Relaxed structures: HfSnS4

Biaxial strain was applied to HfSnS4 in the (001) plane. Positive strain is tensile. Indices refer to the conventional cell of the ordered crystal (Cmmm). On the tetragonal axes of the simpler crystal in which Sn and Hf aren't told apart, (001) is of the type {001}. The atoms and the rest of the lattice relaxed, so that the only stress is the imposed one.

HfSnS4 (Cmmm), -1.5% biaxial strain in the (001) plane, relaxed in PBEsol (VASP):
{"group": "Cmmm", "cell": {"a": 8.325, "b": 8.461, "c": 3.767}, "sites": [["Hf", "2a", 0, 0, 0], ["S", "4g", 0.1986, 0.5, 0], ["S", "4j", 0, 0.1927, 0.5], ["Sn", "2c", 0, 0.5, 0.5]]}

HfSnS4 (Cmmm), -0.75% biaxial strain in the (001) plane, relaxed in PBEsol (VASP):
{"group": "Cmmm", "cell": {"a": 8.388, "b": 8.525, "c": 3.742}, "sites": [["Hf", "2a", 0, 0, 0], ["S", "4g", 0.1987, 0.5, 0], ["S", "4j", 0, 0.1928, 0.5], ["Sn", "2c", 0, 0.5, 0.5]]}

HfSnS4 (Cmmm), +0.75% biaxial strain in the (001) plane, relaxed in PBEsol (VASP):
{"group": "Cmmm", "cell": {"a": 8.515, "b": 8.654, "c": 3.696}, "sites": [["Hf", "2a", 0, 0, 0], ["S", "4g", 0.1988, 0.5, 0], ["S", "4j", 0, 0.1927, 0.5], ["Sn", "2c", 0, 0.5, 0.5]]}

HfSnS4 (Cmmm), +1.5% biaxial strain in the (001) plane, relaxed in PBEsol (VASP):
{"group": "Cmmm", "cell": {"a": 8.578, "b": 8.718, "c": 3.676}, "sites": [["Hf", "2a", 0, 0, 0], ["S", "4g", 0.1986, 0.5, 0], ["S", "4j", 0, 0.1924, 0.5], ["Sn", "2c", 0, 0.5, 0.5]]}

HfSnS4 (Cmmm), +1.5% biaxial strain in the (001) plane, other dimensions held, relaxed in PBEsol (VASP):
{"group": "Cmmm", "cell": {"a": 8.578, "b": 8.718, "c": 3.718}, "sites": [["Hf", "2a", 0, 0, 0], ["S", "4g", 0.1982, 0.5, 0], ["S", "4j", 0, 0.1914, 0.5], ["Sn", "2c", 0, 0.5, 0.5]]}
